Relaxed structures: In5NP3As

Films of In5NP3As with (11-20) faces were cut to different thicknesses. Each has the bulk's composition, and bare surfaces. Indices refer to the conventional cell of the ordered crystal (R3m). The in-plane lattice was held at the bulk's, and all atoms relaxed.

In5NP3As (R3m), relaxed in r2SCAN (VASP):
{"group": "R3m", "cell": {"a": 4.081, "c": 50.182}, "sites": [["As", "3a", 0, 0, 0.7491], ["In", "3a", 0, 0, 0.2037], ["In", "3a", 0, 0, 0.3951], ["In", "3a", 0, 0, 0.6058], ["In", "3a", 0, 0, 0.8015], ["In", "3a", 0, 0, 0.9929], ["N", "3a", 0, 0, 0.9497], ["P", "3a", 0, 0, 0.1528], ["P", "3a", 0, 0, 0.3446], ["P", "3a", 0, 0, 0.5548]]}

In5NP3As (R3m), relaxed in PBEsol (VASP):
{"group": "R3m", "cell": {"a": 4.062, "c": 50.034}, "sites": [["As", "3a", 0, 0, 0.7492], ["In", "3a", 0, 0, 0.2037], ["In", "3a", 0, 0, 0.3949], ["In", "3a", 0, 0, 0.6059], ["In", "3a", 0, 0, 0.8015], ["In", "3a", 0, 0, 0.9928], ["N", "3a", 0, 0, 0.9495], ["P", "3a", 0, 0, 0.1529], ["P", "3a", 0, 0, 0.3446], ["P", "3a", 0, 0, 0.5549]]}

The (11-20) surface of In5NP3As (R3m), 4.1 Å film, relaxed in r2SCAN (VASP):
20
Lattice="16.8928 -0.004 0 -0.9843 7 0 0 0 15.0312" pbc="T T F"
As 4.092 1.469 6.01
P 7.075 4.559 6.176
P 0.137 5.415 6.175
P 11.12 0.518 6.268
In 6.323 2.322 7.1
In 9.304 5.294 7.101
In 2.319 6.23 7.151
In 13.358 1.035 7.297
N 14.136 2.958 7.318
In 16.148 3.429 7.443
In 15.656 6.929 7.588
In 12.865 4.535 7.735
N 13.643 6.458 7.713
In 9.796 1.794 7.93
In 2.811 2.73 7.88
In 5.831 5.822 7.931
P 10.627 4.018 8.764
P 7.567 1.059 8.855
P 0.629 1.915 8.856
As 3.6 4.969 9.021

The (11-20) surface of In5NP3As (R3m), 4.1 Å film, relaxed in PBEsol (VASP):
20
Lattice="16.8423 -0.0002 0 -0.9798 6.9679 0 0 0 15.0312" pbc="T T F"
As 4.093 1.45 6.005
P 7.062 4.539 6.164
P 0.138 5.399 6.169
P 11.089 0.506 6.251
In 6.301 2.326 7.127
In 9.275 5.267 7.123
In 2.309 6.202 7.177
In 13.311 1.036 7.3
N 14.09 2.953 7.298
In 16.1 3.42 7.437
In 15.61 6.904 7.595
In 12.821 4.52 7.732
N 13.601 6.437 7.734
In 9.765 1.783 7.908
In 2.799 2.718 7.854
In 5.811 5.809 7.905
P 10.599 3.989 8.78
P 7.552 1.055 8.867
P 0.628 1.915 8.863
As 3.603 4.934 9.026

The (11-20) surface of In5NP3As (R3m), 6.1 Å film, relaxed in r2SCAN (VASP):
30
Lattice="16.8928 -0.004 0 -0.9843 7 0 0 0 17.0624" pbc="T T F"
As 3.906 1.781 6.065
P 11.169 0.466 6.228
P 7.017 4.633 6.205
P -0.309 5.901 6.207
In 6.385 2.253 6.738
In 2.123 6.382 6.699
In 16.046 3.534 6.818
In 9.418 5.136 6.754
N 14.054 2.944 6.884
In 13.536 0.901 7.006
P 7.682 0.97 8.531
In 10.246 1.302 8.531
P 0.533 2.21 8.531
In 3.08 2.508 8.531
P 10.689 3.823 8.531
In 13.22 4.186 8.531
As 3.528 5.105 8.531
In 6.182 5.455 8.531
N 13.504 6.518 8.531
In 15.697 6.746 8.531
In 13.536 0.901 10.056
N 14.054 2.944 10.179
In 16.046 3.534 10.244
In 6.385 2.253 10.324
In 9.418 5.136 10.309
In 2.123 6.382 10.363
P 11.169 0.466 10.835
P 7.017 4.633 10.858
P -0.309 5.901 10.855
As 3.906 1.781 10.998

The (11-20) surface of In5NP3As (R3m), 6.1 Å film, relaxed in PBEsol (VASP):
30
Lattice="16.8423 -0.0002 0 -0.9798 6.9679 0 0 0 17.0624" pbc="T T F"
As 3.898 1.777 6.065
P 11.131 0.473 6.222
P 6.991 4.622 6.201
P -0.314 5.888 6.208
In 2.113 6.354 6.724
In 6.37 2.247 6.761
In 15.998 3.531 6.84
In 9.385 5.118 6.773
N 14.005 2.941 6.873
In 13.491 0.901 7.018
P 7.673 0.956 8.531
In 10.23 1.282 8.531
P 0.539 2.195 8.531
In 3.085 2.471 8.531
P 10.661 3.799 8.531
In 13.184 4.172 8.531
As 3.528 5.067 8.531
In 6.179 5.414 8.531
N 13.462 6.483 8.531
In 15.652 6.712 8.531
In 13.491 0.901 10.044
N 14.005 2.941 10.19
In 15.998 3.531 10.222
In 6.37 2.247 10.302
In 9.385 5.118 10.289
In 2.113 6.354 10.339
P 11.131 0.473 10.84
P 6.991 4.622 10.862
P -0.314 5.888 10.854
As 3.898 1.777 10.998

The (11-20) surface of In5NP3As (R3m), 8.1 Å film, relaxed in r2SCAN (VASP):
40
Lattice="16.8928 -0.004 0 -0.9843 7 0 0 0 19.0936" pbc="T T F"
As 3.865 1.776 5.954
P 7.075 4.637 6.129
P -0.317 5.857 6.14
P 11.2 0.493 6.2
In 2.085 6.414 6.741
In 6.296 2.323 6.788
In 9.427 5.199 6.854
In 16.037 3.559 6.971
N 14.059 2.93 7.133
In 13.463 0.9 7.253
In 10.111 1.421 8.329
In 2.975 2.579 8.33
In 6.136 5.546 8.327
In 15.674 6.771 8.385
P 7.586 1.045 8.544
As 3.527 5.134 8.5
P 0.464 2.214 8.616
P 10.66 3.892 8.612
In 13.208 4.233 8.589
N 13.509 6.536 8.606
P 11.152 0.392 10.482
In 13.701 0.733 10.505
N 14.001 3.036 10.487
P 7.094 4.545 10.549
P -0.028 5.714 10.478
As 4.019 1.634 10.593
In 16.166 3.271 10.708
In 6.628 2.046 10.766
In 9.619 4.921 10.765
In 2.483 6.079 10.763
In 12.97 4.4 11.841
N 13.567 6.43 11.961
In 16.529 0.059 12.122
In 9.919 1.699 12.24
In 5.804 5.823 12.306
In 2.577 2.914 12.353
P 10.707 3.993 12.893
P 7.567 1.137 12.965
P 0.175 2.357 12.954
As 3.373 5.276 13.139

The (11-20) surface of In5NP3As (R3m), 8.1 Å film, relaxed in PBEsol (VASP):
40
Lattice="16.8423 -0.0002 0 -0.9798 6.9679 0 0 0 19.0936" pbc="T T F"
As 3.853 1.771 5.953
P 7.057 4.624 6.128
P -0.317 5.838 6.142
P 11.163 0.495 6.197
In 6.271 2.324 6.817
In 2.073 6.39 6.775
In 9.397 5.182 6.888
In 15.993 3.557 7.004
N 14.014 2.924 7.136
In 13.411 0.899 7.274
In 10.08 1.41 8.326
In 2.971 2.557 8.328
In 6.128 5.517 8.327
In 15.627 6.741 8.385
As 3.526 5.104 8.513
P 7.565 1.04 8.555
P 0.469 2.201 8.632
P 10.632 3.87 8.629
In 13.173 4.216 8.602
N 13.469 6.502 8.613
P 11.122 0.386 10.464
In 13.663 0.732 10.492
N 13.959 3.018 10.481
P 7.076 4.524 10.539
P -0.021 5.685 10.461
As 4.016 1.62 10.581
In 16.117 3.258 10.709
In 6.618 2.033 10.767
In 9.59 4.894 10.768
In 2.481 6.04 10.766
In 12.922 4.383 11.819
N 13.524 6.408 11.958
In 16.483 0.073 12.089
In 9.887 1.698 12.205
In 2.563 2.906 12.319
In 5.781 5.808 12.277
P 10.673 3.979 12.897
P 7.547 1.14 12.966
P 0.173 2.354 12.952
As 3.363 5.255 13.141
